Relaxed structures from a DFT study of B on O's site in SnO (P4/nmm)

They can include metastable forms and reference structures, such as a clean host or a free molecule. Learned potentials proposed many of the starting structures, and made any amorphous part.

A periodic cell (BO23Sn24, charge -3), relaxed in r2SCAN+rVV10:
48
Lattice="7.5891 -3.7946 4.7668 3.7946 7.5891 -4.7668 -3.7946 7.5891 4.7668" pbc="T T T"
Sn 2.807 6.591 -1.186
Sn 2.869 10.518 -1.176
Sn 2.773 2.812 -1.133
Sn 6.695 6.693 -1.148
O 4.946 3.041 -0.097
O 4.695 6.613 -0.071
O 2.821 8.567 -0.107
O 0.755 13.989 -0.113
B 2.854 0.926 0.02
O 6.778 4.917 0.045
O 6.612 8.524 0.047
O 4.718 10.421 0.021
O 0.936 10.498 -0.037
O 0.757 2.939 0.099
O 8.506 2.891 0.111
O 2.818 4.708 0.072
O 0.985 6.692 0.081
O 2.895 12.358 0.113
Sn 0.943 0.949 1.137
Sn 4.774 0.973 1.084
Sn 4.773 4.758 1.113
Sn 8.654 4.825 1.136
Sn 4.692 8.524 1.12
Sn 0.932 4.772 1.234
Sn 0.999 8.582 1.158
Sn 0.901 12.321 1.174
Sn 6.675 -0.895 3.55
Sn 2.828 2.781 3.603
Sn 6.673 2.873 3.593
Sn 2.861 6.576 3.564
Sn -1.005 6.658 3.614
Sn 6.531 10.341 3.613
Sn 2.93 10.514 3.581
Sn 6.565 6.624 3.678
O 2.905 8.554 4.532
O 6.626 -2.894 4.616
O 4.866 -0.845 4.737
O 4.768 2.816 4.709
O 2.887 4.574 4.743
O 6.683 1.071 4.756
O 1.193 6.511 4.797
O 4.632 6.535 4.818
O 6.444 8.435 4.843
O 6.649 4.784 4.87
Sn 4.707 4.668 5.946
Sn 1 4.753 5.943
Sn 4.838 1 5.96
Sn 4.604 8.495 5.976

A periodic cell (BO23Sn24, charge -1), relaxed in r2SCAN+rVV10:
48
Lattice="7.5891 -3.7946 4.7668 3.7946 7.5891 -4.7668 -3.7946 7.5891 4.7668" pbc="T T T"
Sn 2.863 6.595 -1.182
Sn 2.861 10.472 -1.18
Sn 2.827 2.875 -1.051
Sn 6.693 6.691 -1.119
O 4.961 3.014 -0.061
O 2.841 8.523 -0.095
O 0.735 3.029 -0.012
O 6.797 4.849 0.011
O 0.958 6.635 -0.029
O 4.753 6.615 -0.026
O 4.699 10.432 0.018
O 0.956 10.453 -0.022
O 0.739 14.053 0.023
B 2.83 0.968 0.08
O 8.545 2.83 0.089
O 2.862 4.708 0.089
O 6.635 8.567 0.06
O 2.857 12.374 0.076
Sn 4.843 0.96 0.999
Sn 0.848 0.959 1.083
Sn 4.817 4.757 1.145
Sn 0.989 8.539 1.125
Sn 4.7 8.531 1.141
Sn 0.881 4.801 1.174
Sn 8.629 4.782 1.157
Sn 0.883 12.276 1.198
Sn 6.577 -0.845 3.566
Sn 2.818 2.819 3.607
Sn 6.632 2.869 3.568
Sn 2.86 6.543 3.55
Sn 6.615 6.61 3.627
Sn 6.576 10.35 3.621
Sn 2.944 10.511 3.578
Sn -0.969 6.63 3.763
O 6.619 -2.842 4.623
O 2.879 8.522 4.607
O 4.746 2.865 4.713
O 4.811 -0.844 4.835
O 6.59 1.082 4.754
O 2.87 4.628 4.763
O 6.669 4.738 4.784
O 1.128 6.508 4.756
O 4.684 6.547 4.753
O 6.524 8.416 4.813
Sn 0.987 4.736 5.946
Sn 4.733 4.702 5.925
Sn 4.677 8.46 5.936
Sn 4.778 1.04 5.963

A periodic cell (BO23Sn24, charge +1, atomic moments summing to 1.2 μB), relaxed in r2SCAN+rVV10:
48
Lattice="7.5891 -3.7946 4.7668 3.7946 7.5891 -4.7668 -3.7946 7.5891 4.7668" pbc="T T T"
Sn 3.038 3.259 -1.479
Sn 2.874 10.454 -1.177
Sn 2.733 6.717 -1.092
Sn 6.582 6.654 -1.119
O 4.739 3.013 -0.203
O 1.899 2.211 -0.086
O 0.926 10.485 -0.102
O 8.552 2.934 0.042
O 2.723 4.814 -0.041
O 6.644 4.817 0.049
O 4.647 6.642 0.002
O 2.769 8.577 0.014
O 4.721 10.413 0.024
O 0.788 14.1 0.017
O 0.873 6.719 0.149
O 6.606 8.498 0.088
B 2.587 1.115 0.295
Sn 4.702 4.751 1.13
Sn 0.953 12.281 1.079
Sn 4.806 0.966 1.15
Sn 8.53 4.814 1.158
Sn 4.695 8.541 1.192
Sn 0.878 8.651 1.157
Sn 0.955 4.886 1.294
Sn 0.649 0.567 1.462
Sn 6.55 -0.971 3.511
Sn 2.841 2.769 3.627
Sn 6.678 2.803 3.599
Sn 2.835 6.634 3.607
Sn 6.548 6.651 3.579
Sn 6.58 10.405 3.605
Sn 2.887 10.523 3.572
Sn -0.917 6.702 3.685
O 4.749 -0.911 4.664
O 4.852 2.709 4.742
O 2.883 4.647 4.724
O 6.607 4.796 4.719
O 2.838 8.629 4.669
O 6.69 -2.772 4.804
O 6.878 0.756 4.757
O -0.912 4.778 4.783
O 1.044 6.626 4.817
O 4.644 6.633 4.784
O 6.527 8.487 4.754
Sn 4.793 0.904 5.93
Sn 0.991 4.723 5.913
Sn 4.749 4.705 5.894
Sn 4.68 8.56 5.906

A periodic cell (BO23Sn24, charge +3), relaxed in r2SCAN+rVV10:
48
Lattice="7.5891 -3.7946 4.7668 3.7946 7.5891 -4.7668 -3.7946 7.5891 4.7668" pbc="T T T"
Sn 4.342 8.109 -3.21
Sn 3.087 3.253 -1.582
Sn 2.903 10.384 -1.165
Sn 6.576 6.646 -1.119
Sn 2.789 6.776 -1.057
O 4.688 2.913 -0.199
O 2.775 4.846 -0.163
O 1.782 2.372 -0.133
O 0.95 10.429 -0.121
O 8.576 2.901 -0.01
O 6.609 4.747 0.003
O 4.673 6.655 0.034
O 4.744 10.408 0.035
O 0.911 6.714 0.064
O 6.641 8.495 0.081
O 2.806 8.565 0.092
O 0.871 14.139 0.092
B 2.367 1.33 0.382
Sn 0.99 12.235 1.042
Sn 4.773 1.022 1.123
Sn 4.706 4.729 1.113
Sn 0.861 8.627 1.147
Sn 8.463 4.751 1.166
Sn 1.013 4.857 1.169
Sn 4.753 8.548 1.232
Sn 6.524 -1.018 3.579
Sn 2.862 2.791 3.647
Sn 6.631 2.811 3.588
Sn 6.571 6.642 3.55
Sn 2.842 6.669 3.636
Sn 2.888 10.45 3.568
Sn 6.628 10.414 3.588
Sn -0.955 6.674 3.731
O 4.712 -0.962 4.704
O -0.916 4.713 4.692
O 2.863 4.721 4.74
O 6.6 4.763 4.679
O 6.627 8.511 4.714
O 6.854 0.752 4.754
O 4.83 2.73 4.778
O 0.953 6.676 4.818
O 4.703 6.685 4.779
O 2.857 8.615 4.792
O 6.67 -2.785 4.878
Sn 4.771 0.897 5.937
Sn 0.987 4.725 5.911
Sn 4.759 4.747 5.901
Sn 4.769 8.581 5.896

A periodic cell (BO23Sn24, charge -2, atomic moments summing to 0.6 μB), relaxed in r2SCAN+rVV10:
48
Lattice="7.5891 -3.7946 4.7668 3.7946 7.5891 -4.7668 -3.7946 7.5891 4.7668" pbc="T T T"
Sn 2.831 6.603 -1.184
Sn 2.867 10.501 -1.183
Sn 2.815 2.866 -1.102
Sn 6.695 6.696 -1.143
O 4.94 3.052 -0.103
O 4.722 6.625 -0.058
O 2.828 8.556 -0.103
O 0.759 14.011 -0.077
B 2.837 0.963 0.05
O 0.737 2.987 0.047
O 6.783 4.896 0.031
O 0.972 6.68 0.029
O 6.63 8.545 0.045
O 4.717 10.424 0.009
O 0.943 10.49 -0.036
O 8.522 2.872 0.096
O 2.828 4.721 0.08
Sn 4.824 0.971 1.027
Sn 0.876 0.973 1.084
Sn 4.792 4.77 1.125
Sn 8.644 4.81 1.137
Sn 4.7 8.534 1.125
Sn 0.992 8.573 1.141
Sn 0.898 4.794 1.199
Sn 0.893 12.309 1.178
Sn 6.629 -0.86 3.547
Sn 2.829 2.803 3.596
Sn 6.661 2.888 3.577
Sn 2.861 6.566 3.553
Sn 6.55 10.344 3.607
Sn 2.937 10.53 3.577
Sn -0.986 6.642 3.702
Sn 6.584 6.631 3.651
O 6.623 -2.874 4.603
O 2.886 8.556 4.557
O 6.637 1.091 4.74
O 4.76 2.848 4.702
O 2.881 4.605 4.738
O 4.845 -0.841 4.776
O 6.658 4.775 4.825
O 1.177 6.523 4.791
O 4.653 6.552 4.785
O 6.475 8.435 4.832
O -0.903 4.78 4.861
Sn 4.807 1.023 5.942
Sn 1.006 4.745 5.942
Sn 4.719 4.692 5.927
Sn 4.633 8.495 5.949

A periodic cell (BO23Sn24, atomic moments summing to 0.6 μB), relaxed in r2SCAN+rVV10:
48
Lattice="7.5891 -3.7946 4.7668 3.7946 7.5891 -4.7668 -3.7946 7.5891 4.7668" pbc="T T T"
Sn 3.019 3.292 -1.434
Sn 2.869 10.448 -1.215
Sn 2.694 6.693 -1.119
Sn 6.592 6.651 -1.108
O 4.764 3.064 -0.214
O 1.922 2.236 -0.078
O 0.927 10.516 -0.112
O 2.722 4.819 0.048
O 4.636 6.634 -0.012
O 2.743 8.566 -0.026
O 4.704 10.396 0.003
O 0.771 14.051 -0.038
O 8.534 2.939 0.076
O 6.674 4.851 0.088
O 6.599 8.498 0.092
O 0.846 6.72 0.233
B 2.557 1.111 0.378
Sn 4.814 0.986 1.099
Sn 4.707 4.77 1.148
Sn 0.957 12.285 1.087
Sn 8.581 4.822 1.174
Sn 4.669 8.535 1.167
Sn 0.888 8.671 1.166
Sn 0.944 4.877 1.342
Sn 0.668 0.527 1.464
Sn 6.579 -0.972 3.479
Sn 2.832 2.745 3.599
Sn 6.724 2.795 3.59
Sn 2.831 6.623 3.579
Sn 6.531 6.672 3.604
Sn 6.553 10.393 3.611
Sn 2.9 10.567 3.571
Sn -0.928 6.723 3.727
O 2.836 8.635 4.563
O 4.78 -0.893 4.656
O 6.908 0.756 4.738
O 4.874 2.696 4.694
O 2.882 4.598 4.703
O 6.619 4.829 4.738
O 6.698 -2.802 4.774
O -0.891 4.8 4.795
O 1.091 6.611 4.817
O 4.607 6.606 4.782
O 6.476 8.477 4.798
Sn 4.828 0.909 5.91
Sn 0.998 4.713 5.907
Sn 4.741 4.679 5.875
Sn 4.614 8.548 5.922

A periodic cell (BO23Sn24, charge +2, atomic moments summing to 0.7 μB), relaxed in r2SCAN+rVV10:
48
Lattice="7.5891 -3.7946 4.7668 3.7946 7.5891 -4.7668 -3.7946 7.5891 4.7668" pbc="T T T"
Sn 4.379 8.156 -3.208
Sn 3.075 3.301 -1.532
Sn 2.879 10.405 -1.17
Sn 2.742 6.716 -1.068
Sn 6.568 6.654 -1.107
O 1.785 2.259 -0.259
O 4.715 2.963 -0.196
O 0.945 10.476 -0.092
O 8.566 2.916 0.034
O 2.727 4.793 -0.007
O 6.633 4.785 0.022
O 4.652 6.632 0.027
O 4.717 10.407 0.032
O 6.612 8.507 0.097
O 2.768 8.555 0.053
O 0.849 14.158 0.056
O 0.856 6.708 0.151
B 2.384 1.249 0.334
Sn 4.764 1.013 1.076
Sn 4.711 4.742 1.145
Sn 0.99 12.292 1.072
Sn 8.491 4.783 1.177
Sn 4.707 8.542 1.214
Sn 0.862 8.653 1.154
Sn 0.96 4.889 1.268
Sn 6.534 -1.007 3.558
Sn 2.843 2.782 3.647
Sn 6.664 2.803 3.6
Sn 2.849 6.649 3.618
Sn 6.573 6.673 3.573
Sn 6.613 10.418 3.618
Sn 2.903 10.494 3.571
Sn -0.93 6.687 3.728
O 4.723 -0.922 4.698
O 4.846 2.717 4.749
O 2.876 4.677 4.745
O -0.907 4.761 4.718
O 6.61 4.791 4.682
O 2.843 8.619 4.717
O 6.875 0.734 4.762
O 1.01 6.647 4.81
O 4.682 6.659 4.777
O 6.589 8.52 4.766
O 6.673 -2.761 4.854
Sn 4.774 0.904 5.931
Sn 0.987 4.721 5.915
Sn 4.761 4.728 5.896
Sn 4.717 8.568 5.923

A periodic cell (BO23Sn24, charge +3), relaxed in r2SCAN+rVV10:
48
Lattice="7.5891 -3.7946 4.7668 3.7946 7.5891 -4.7668 -3.7946 7.5891 4.7668" pbc="T T T"
Sn 2.552 3.223 -1.58
Sn 2.83 6.788 -1.217
Sn 2.813 10.363 -1.219
Sn 6.587 6.587 -1.109
O 3.909 2.374 -0.152
O 0.959 2.902 -0.187
O 2.878 4.846 -0.213
O 0.882 6.618 -0.087
O 0.888 10.422 -0.076
O 2.879 12.236 -0.052
O 6.394 4.563 -0.023
O 8.453 6.482 0.043
O 4.727 6.72 0.042
O 2.8 8.556 0.044
O 10.469 4.72 0.075
B 3.346 1.407 0.495
Sn 0.942 4.759 1.058
Sn 4.607 4.875 1.137
Sn 0.866 8.542 1.112
Sn 4.761 8.591 1.149
Sn 0.96 12.277 1.101
Sn 0.965 0.914 1.216
Sn 8.469 4.639 1.152
Sn 5.161 0.482 1.602
Sn 2.933 2.79 3.586
Sn 6.572 2.791 3.606
Sn 2.857 6.612 3.649
Sn 6.603 6.652 3.557
Sn 2.865 10.353 3.559
Sn 6.736 10.466 3.56
Sn 6.586 -1.05 3.739
Sn -0.869 6.562 3.733
O 0.989 2.784 4.63
O 6.567 4.737 4.644
O 4.739 10.461 4.587
O 2.91 4.691 4.734
O 6.683 8.599 4.691
O 6.59 0.831 4.799
O 2.902 0.911 4.771
O -2.745 6.651 4.827
O 4.73 6.731 4.768
O 4.781 2.805 4.856
O 1.034 6.498 4.942
O 2.802 8.585 4.905
Sn 4.817 8.645 5.821
Sn 0.999 4.539 5.901
Sn 4.767 4.754 5.894
Sn 4.726 0.91 5.966

A periodic cell (BO23Sn24, charge +2, atomic moments summing to 0.7 μB), relaxed in r2SCAN+rVV10:
48
Lattice="7.5891 -3.7946 4.7668 3.7946 7.5891 -4.7668 -3.7946 7.5891 4.7668" pbc="T T T"
Sn 2.824 2.963 -1.244
Sn 2.938 6.74 -1.18
Sn 6.529 6.632 -1.132
Sn 2.812 10.434 -1.104
O 2.954 4.795 -0.156
O 0.984 6.626 -0.118
O 4.559 2.61 -0.015
O 8.512 2.905 0.02
O 1.039 2.953 0.016
O 6.489 4.659 -0.006
O 8.419 6.62 -0.037
O 6.593 8.556 -0.023
O 0.867 10.391 0.029
O 0.879 14.187 0.046
O 4.729 6.694 0.136
O 2.845 8.585 0.055
O 10.417 4.865 0.169
Sn 1.018 4.844 1.095
Sn 0.915 8.477 1.116
Sn 4.842 0.845 1.178
Sn 4.681 4.726 1.171
Sn 8.432 4.772 1.176
Sn 4.761 8.6 1.2
Sn 0.919 12.24 1.155
Sn 0.745 1.407 1.486
Sn -0.596 6.455 3.371
Sn 2.838 2.844 3.611
Sn 6.6 2.777 3.573
Sn 3.026 6.63 3.647
Sn 6.599 6.62 3.617
Sn 2.794 10.37 3.643
Sn 6.531 10.495 3.637
Sn 6.593 -0.947 3.662
O 4.729 2.771 4.738
O -0.958 4.736 4.746
O 6.624 4.65 4.705
O 1.09 6.613 4.664
O 6.639 8.582 4.729
O 6.643 0.904 4.833
O 0.947 2.904 4.758
O 2.927 4.722 4.769
O 4.823 6.639 4.91
B -1.955 7.521 4.897
O 2.922 8.54 4.884
Sn 4.691 0.925 5.919
Sn 0.989 4.738 5.906
Sn 4.786 4.658 5.943
Sn 4.815 8.578 5.979

A periodic cell (BO23Sn24, charge +2, atomic moments summing to 0.7 μB), relaxed in r2SCAN+rVV10:
48
Lattice="7.5891 -3.7946 4.7668 3.7946 7.5891 -4.7668 -3.7946 7.5891 4.7668" pbc="T T T"
Sn 6.656 6.639 -1.166
Sn 2.939 10.411 -1.211
Sn 2.832 6.666 -1.144
B 2.173 1.76 -0.224
O 2.867 4.708 -0.164
O 4.855 2.841 -0.148
O 1.018 10.439 -0.137
O 6.685 4.725 -0.045
O 4.745 6.617 -0.043
O 0.973 6.656 0.044
O 8.528 6.654 0.009
O 2.869 8.53 -0.007
O 6.653 8.527 0.018
O 0.907 14.193 -0.006
O 8.581 2.795 0.082
O 10.389 4.727 0.073
O 4.751 10.43 0.055
O 1.135 2.484 0.189
Sn 1.043 12.28 1.018
Sn 4.768 1.025 1.12
Sn 4.775 4.737 1.08
Sn 1.05 4.77 1.134
Sn 0.972 8.598 1.09
Sn 8.493 4.732 1.193
Sn 4.768 8.517 1.165
Sn 0.698 0.632 1.448
Sn -0.472 10.716 3.141
Sn 6.66 6.628 3.522
Sn 6.545 -1.019 3.626
Sn 2.838 2.838 3.633
Sn 6.682 2.804 3.614
Sn -1.001 6.743 3.594
Sn 2.833 6.679 3.603
Sn 3.003 10.392 3.595
Sn 6.608 10.417 3.608
O -0.896 4.77 4.601
O 4.795 2.824 4.747
O 6.685 4.748 4.696
O 4.768 6.629 4.672
O 6.692 8.493 4.715
O 6.78 0.83 4.774
O 2.807 4.801 4.753
O 0.839 6.788 4.754
O 2.895 8.51 4.847
Sn 4.773 0.947 5.922
Sn 0.918 4.783 5.883
Sn 4.764 4.764 5.856
Sn 4.828 8.462 5.914

A periodic cell (BO23Sn24, charge +1, atomic moments summing to 1.2 μB), relaxed in r2SCAN+rVV10:
48
Lattice="7.5891 -3.7946 4.7668 3.7946 7.5891 -4.7668 -3.7946 7.5891 4.7668" pbc="T T T"
Sn 4.255 8.268 -3.247
Sn 3.208 3.096 -1.448
Sn 6.571 6.731 -1.153
Sn 2.852 10.48 -1.145
Sn 2.726 6.596 -1.047
B 2.687 1.264 -0.135
O 4.931 3.031 -0.147
O 0.94 10.497 -0.063
O 2.766 4.647 0.028
O 10.342 4.838 0.038
O 6.706 4.887 -0.027
O 4.644 6.612 0.007
O 2.777 8.56 -0.008
O 8.541 2.895 0.106
O 6.566 8.531 0.117
O 4.698 10.455 0.053
O 0.783 14.232 0.142
O 0.926 6.651 0.207
O 1.59 1.9 0.323
Sn 4.786 0.972 1.059
Sn 4.785 4.755 1.149
Sn 0.924 8.623 1.142
Sn 0.944 12.324 1.125
Sn 8.47 4.856 1.163
Sn 4.669 8.545 1.195
Sn 0.982 4.804 1.33
Sn 6.531 -0.949 3.504
Sn 2.838 2.772 3.646
Sn 6.712 2.771 3.634
Sn 2.882 6.619 3.584
Sn -0.932 6.686 3.625
Sn 6.597 6.657 3.586
Sn 2.991 10.497 3.572
Sn 6.587 10.424 3.658
O 4.725 -0.825 4.642
O 2.887 4.657 4.748
O 6.662 4.758 4.712
O 1.019 6.613 4.718
O 2.874 8.558 4.668
O 6.89 0.734 4.799
O 4.856 2.705 4.751
O -0.964 4.804 4.79
O 4.712 6.609 4.771
O 6.584 8.514 4.778
Sn 4.793 0.913 5.948
Sn 4.769 4.702 5.892
Sn 0.974 4.769 5.909
Sn 4.713 8.509 5.945

A periodic cell (BO23Sn24, atomic moments summing to 0.6 μB), relaxed in r2SCAN+rVV10:
48
Lattice="7.5891 -3.7946 4.7668 3.7946 7.5891 -4.7668 -3.7946 7.5891 4.7668" pbc="T T T"
Sn 2.428 3.02 -1.526
Sn 2.842 6.703 -1.164
Sn 2.839 10.46 -1.163
Sn 6.541 6.568 -1.039
B 3.375 1.596 -0.063
O 0.764 2.976 -0.142
O 2.834 4.738 -0.145
O 0.9 6.62 -0.034
O 2.816 8.58 0.031
O 0.909 10.481 0.014
O 6.388 4.57 0.065
O 10.447 4.727 0.144
O 8.411 6.5 0.114
O 4.69 6.676 0.117
O 6.658 8.517 0.055
O 4.466 2.494 0.254
Sn 0.872 4.773 1.11
Sn 0.92 8.57 1.147
Sn 1.024 12.413 1.144
Sn 1.143 1.124 1.167
Sn 8.493 4.633 1.211
Sn 4.55 4.694 1.181
Sn 4.73 8.576 1.185
Sn 4.894 0.674 1.485
Sn 6.559 2.836 3.618
Sn 6.642 6.705 3.638
Sn 6.74 10.552 3.634
Sn 6.457 -1.007 3.697
Sn 2.922 2.829 3.657
Sn 2.882 6.632 3.708
Sn -0.736 6.847 3.739
Sn 2.748 10.345 3.656
O 4.71 10.501 4.605
O 0.981 2.826 4.704
O 6.605 4.775 4.737
O 6.495 0.923 4.808
O -0.911 4.719 4.777
O 2.958 4.712 4.814
O 4.775 6.749 4.803
O -2.636 6.825 4.819
O 6.709 8.701 4.778
O 4.759 2.85 4.919
O 2.829 8.526 4.891
O 1.101 6.473 4.963
Sn 4.797 8.658 5.923
Sn 4.702 0.953 6.031
Sn 0.96 4.604 5.961
Sn 4.786 4.779 5.957

A periodic cell (BO23Sn24, atomic moments summing to 0.6 μB), relaxed in r2SCAN+rVV10:
48
Lattice="7.5891 -3.7946 4.7668 3.7946 7.5891 -4.7668 -3.7946 7.5891 4.7668" pbc="T T T"
Sn 4.219 8.223 -3.261
Sn 6.587 6.759 -1.17
Sn 2.848 10.492 -1.152
Sn 2.684 6.553 -1.071
O 4.97 3.078 -0.209
B 2.725 1.307 -0.072
O 0.945 10.54 -0.075
O 2.743 4.62 0.034
O 10.323 4.823 0.019
O 6.729 4.948 -0.044
O 4.607 6.606 -0.04
O 2.749 8.562 -0.035
O 4.693 10.43 0.044
O 8.505 2.919 0.132
O 0.747 14.219 0.089
O 6.567 8.52 0.151
O 0.934 6.66 0.269
O 1.591 1.89 0.446
Sn 4.805 0.943 1.059
Sn 4.775 4.744 1.097
Sn 0.928 8.655 1.147
Sn 8.472 4.888 1.152
Sn 4.643 8.527 1.179
Sn 0.932 12.333 1.165
Sn 1.015 4.787 1.35
Sn -0.615 10.581 3.295
Sn 6.567 -0.924 3.474
Sn 3.002 10.518 3.535
Sn 6.748 2.771 3.641
Sn 2.884 6.611 3.561
Sn 6.581 6.676 3.614
Sn 2.853 2.749 3.654
Sn -0.954 6.738 3.717
Sn 6.538 10.406 3.659
O 4.761 -0.783 4.624
O 2.868 8.569 4.572
O 4.889 2.689 4.742
O 2.905 4.604 4.746
O 6.672 4.789 4.74
O 1.089 6.594 4.732
O 6.932 0.749 4.794
O -0.927 4.805 4.791
O 4.675 6.586 4.783
O 6.528 8.519 4.806
Sn 4.767 4.688 5.907
Sn 0.994 4.753 5.899
Sn 4.83 0.919 5.956
Sn 4.656 8.502 5.963

A periodic cell (BO23Sn24, charge +2, atomic moments summing to 0.7 μB), relaxed in r2SCAN+rVV10:
48
Lattice="7.5891 -3.7946 4.7668 3.7946 7.5891 -4.7668 -3.7946 7.5891 4.7668" pbc="T T T"
Sn 2.532 3.267 -1.589
Sn 2.837 6.787 -1.193
Sn 2.816 10.396 -1.204
Sn 6.598 6.583 -1.103
O 3.91 2.296 -0.341
O 0.97 2.904 -0.176
O 2.882 4.833 -0.157
O 0.871 6.615 -0.064
O 0.873 10.451 -0.067
O 6.368 4.567 -0.011
O 2.79 8.571 0.048
O 2.879 12.251 -0.011
O 10.483 4.691 0.125
O 8.453 6.468 0.05
O 4.732 6.732 0.052
B 3.378 1.262 0.277
Sn 1.036 0.94 1.141
Sn 0.926 4.744 1.086
Sn 0.858 8.548 1.113
Sn 4.763 8.602 1.147
Sn 0.946 12.301 1.114
Sn 8.493 4.638 1.173
Sn 4.622 4.904 1.177
Sn 5.11 0.544 1.579
Sn 2.821 10.384 3.527
Sn 2.952 2.786 3.605
Sn 6.575 2.783 3.595
Sn 6.579 6.675 3.583
Sn 6.722 10.465 3.575
Sn 6.583 -1.08 3.685
Sn 2.861 6.591 3.677
Sn -0.842 6.607 3.774
O 0.993 2.777 4.624
O 6.568 4.76 4.645
O 4.713 10.503 4.572
O 6.634 8.611 4.724
O 6.593 0.814 4.773
O 2.915 0.906 4.788
O 2.954 4.654 4.761
O -2.761 6.626 4.799
O 4.704 6.735 4.818
O 2.769 8.625 4.847
O 4.813 2.781 4.875
O 1.104 6.459 4.967
Sn 4.742 8.683 5.835
Sn 1.009 4.533 5.919
Sn 4.792 4.729 5.93
Sn 4.755 0.891 5.97

A periodic cell (BO23Sn24, charge +2, atomic moments summing to 0.7 μB), relaxed in r2SCAN+rVV10:
48
Lattice="7.5891 -3.7946 4.7668 3.7946 7.5891 -4.7668 -3.7946 7.5891 4.7668" pbc="T T T"
Sn 2.437 3.203 -1.603
Sn 2.859 6.768 -1.125
Sn 2.851 10.43 -1.148
Sn 6.563 6.614 -1.041
O 2.919 4.758 -0.167
O 0.907 2.934 -0.104
O 0.935 6.634 0.01
O 0.9 10.473 -0.028
O 6.379 4.566 0.071
O 8.432 6.509 0.101
O 6.666 8.528 0.076
O 2.815 8.605 0.089
O 10.488 4.724 0.161
O 4.703 6.725 0.154
O 4.264 2.132 0.295
Sn 1.062 0.977 1.109
Sn 0.934 4.758 1.147
Sn 0.966 12.359 1.11
Sn 8.492 4.663 1.227
Sn 4.601 4.85 1.22
Sn 0.909 8.586 1.169
Sn 4.748 8.622 1.222
Sn 5.093 0.685 1.632
Sn 6.617 6.67 3.595
Sn 2.85 10.395 3.624
Sn 6.708 10.517 3.573
Sn 2.893 2.833 3.66
Sn 6.593 2.842 3.68
Sn -0.856 6.679 3.674
Sn 2.837 6.679 3.73
Sn 6.54 -1.027 3.755
B -0.501 9.099 4.424
O 4.739 10.529 4.614
O 0.982 2.835 4.744
O 6.605 4.768 4.74
O 6.669 8.648 4.7
O 6.564 0.9 4.847
O -0.915 4.713 4.765
O 2.865 4.776 4.821
O -2.743 6.685 4.755
O 4.757 6.749 4.789
O 4.743 2.861 4.901
O 0.975 6.652 5.016
O 2.876 8.588 4.965
Sn 4.75 4.796 5.941
Sn 4.844 8.679 5.873
Sn 4.718 0.954 6.023
Sn 0.941 4.664 5.968

A periodic cell (BO49Sn50, charge +1, atomic moments summing to 1.2 μB), relaxed in r2SCAN+rVV10:
100
Lattice="0 -11.3837 4.7668 -7.5891 3.7946 9.5336 -11.3837 3.7946 -4.7668" pbc="T T T"
Sn -8.56 -0.92 -1.176
Sn -12.295 -1.015 -1.134
Sn -12.436 2.792 -1.051
Sn -8.564 2.846 -1.124
O -8.613 -2.913 -0.122
O -6.665 -0.995 -0.061
O -12.131 -3.084 0.035
O -4.62 -2.773 0.037
O -12.364 0.892 0.028
O -8.555 0.946 0.019
O -4.789 0.932 -0.039
O -10.484 2.82 -0.001
O -10.434 -0.946 0.087
O -2.787 -0.902 0.063
O -14.279 2.804 0.131
O -9.831 -5.632 0.274
Sn -6.65 -6.606 1.041
Sn -6.578 -2.821 1.117
Sn -6.662 0.922 1.148
Sn -10.336 -2.792 1.192
Sn -2.799 -2.846 1.206
Sn -14.235 0.857 1.205
Sn -10.451 0.968 1.197
Sn -2.975 0.972 1.177
Sn -14.283 4.76 1.224
Sn -10.862 -6.912 1.567
Sn -1.099 -8.609 3.58
Sn -4.859 -8.5 3.572
Sn -8.558 -4.777 3.631
Sn -4.773 -4.799 3.62
Sn -12.285 -0.965 3.616
Sn -8.525 -0.975 3.643
Sn -16.153 2.872 3.594
Sn -12.306 2.875 3.578
Sn -8.507 2.856 3.613
Sn -12.344 -4.777 3.671
Sn -4.733 -0.994 3.667
O -2.946 -8.513 4.672
O -14.18 -0.928 4.73
O -16.089 0.961 4.724
O -12.296 0.967 4.721
O -14.236 2.884 4.704
O -10.407 2.863 4.745
O -6.664 -8.547 4.807
O -12.388 -6.665 4.833
O -8.566 -6.678 4.808
O -4.792 -6.642 4.812
O -2.769 -4.892 4.764
O -10.453 -4.774 4.808
O -6.674 -4.765 4.772
O -14.245 -4.734 4.794
O -12.325 -2.858 4.782
O -8.548 -2.867 4.787
O -4.709 -2.947 4.806
O -10.422 -0.954 4.801
O -6.619 -0.998 4.791
O -8.508 0.933 4.752
O -4.754 0.94 4.776
O -6.633 2.859 4.804
O -12.321 4.732 4.77
O -16.193 4.755 4.817
O -1.018 -10.316 4.916
O -18.167 6.64 4.978
Sn -14.189 0.998 5.841
Sn -2.876 -6.71 5.934
Sn -6.646 -2.892 5.948
Sn -14.212 -2.833 5.904
Sn -10.404 0.966 5.909
Sn -6.634 0.953 5.946
Sn -14.233 4.742 5.918
Sn -10.465 -6.661 5.955
Sn -6.672 -6.643 5.968
Sn -10.425 -2.865 5.958
Sn -18.067 4.677 5.97
Sn -15.699 -0.674 7.985
Sn -12.179 -0.908 8.34
Sn -4.754 -8.532 8.403
Sn -12.337 -4.757 8.354
Sn -16.168 -4.74 8.431
Sn -8.541 -4.736 8.367
Sn -4.719 -4.744 8.351
Sn -8.529 -0.994 8.386
Sn -12.286 2.836 8.364
Sn -8.54 2.842 8.437
B -16.34 -2.465 9.31
O -14.056 -0.758 9.377
O -8.53 -6.617 9.533
O -4.72 -6.613 9.545
O -14.227 -4.777 9.51
O -10.458 -4.745 9.512
O -6.619 -4.727 9.485
O -12.345 -2.84 9.483
O -6.649 -0.985 9.537
O -8.558 0.902 9.508
O -8.545 -2.877 9.578
O -10.415 -0.985 9.591
Sn -10.432 -6.633 10.667
Sn -6.636 -6.609 10.692
Sn -10.457 -2.882 10.692
Sn -6.604 -2.883 10.674
